Crystal record: Ag3TeSe2SF (Cm)

Ag3TeSe2SF was built from Cu3TeS3F (R3m) by replacing Cu by Ag, then replacing 66.7% of the S by Se in an ordered pattern.

How was it computed?
We optimised the atoms and lattice with plane-wave r2SCAN in VASP, keeping the symmetry. For comparison we relaxed it with the hybrid HSE06 (VASP) and PBEsol (VASP).

Computing times, on virtual CPUs of a shared Intel Xeon server
Method | k-points | One run
r2SCAN (VASP) | 5×5×5 | 4.5 min on 4 CPUs
PBEsol (VASP) | 5×5×5 | 2.8 min on 2 CPUs
HSE06 (VASP) | 2×2×2 | 6.2 min on 1 CPU
M06-HF (VASP) | 3×3×3 | 7.6 min on 12 CPUs
One run is the wall time to compute the 8-atom cell from scratch, at fixed geometry with those k-points, plus any analysis of its bands, orbitals and charges, which differs between methods. Semilocal runs correct the energies, forces and stresses of HSE06 (VASP) for a coarse k-mesh, and a single run's time leaves them out.

Spin-orbit coupling is left out of the properties listed below, though the crystal holds Te. The formation energy's elemental references include the S8 molecule. Optical values are for the mean permittivity over polarisations, from direct transitions, broadened by 0.1 eV or more, and lack excitons, local fields and phonons. They have a k-mesh of their own (8×8×8), which can leave them a few per cent off. For HSE06 they come from its own bands, often on a coarser mesh. The onset of absorption is not the band gap. In tests on known crystals, it was typically 23% too low in PBEsol and 8% too low in r2SCAN, but 9% too high with the hybrid HSE06. In tests on transparent crystals, the index at 589 nm was typically 11% too high in PBEsol and 6% too high in r2SCAN, and 3 or 4% off with the hybrid HSE06. The HSE06 k-mesh is coarse, which can put its gap about 0.1 eV off.

Where are the atoms?
The crystal is monoclinic (Cm). Its primitive cell in extended XYZ format, in Å:
8
Lattice="3.9479 2.3179 3.9263 -3.9479 2.3179 3.9263 0 -4.3571 3.7628" pbc="T T T"
F 0 0.058 3.78
Se 1.969 -0.83 9.023
Se -1.969 -0.83 9.023
S 0 2.385 8.936
Ag -1.961 1.248 4.034
Ag 0 -2.322 3.574
Ag 1.961 1.248 4.034
Te 0 0.249 7.875

What does the calculation predict?
Property | r2SCAN | HSE06 | PBEsol
Band gap (eV) | 1.04 | 1.86 | 0.57
Formation energy (eV/atom) | −0.360 | −0.386 | −0.250
Volume per atom (Å³) | 25.49 | 26.26 | 24.59
Onset of strong absorption (10 per μm), in eV | 1.68 | 2.49 | 1.31
Reflectance at 589 nm (%) | 28.5 | 21.0 | 28.5
Refractive index at 589 nm | 2.84 | 2.69 | 2.89

In r2SCAN the gap is indirect; the valence edge is mainly Ag d and Se p. M06-HF typically makes a semiconductor's gap 4.5 eV too wide. The hybrid M06-HF in the program VASP disagrees on the band gap, giving 6.88 eV.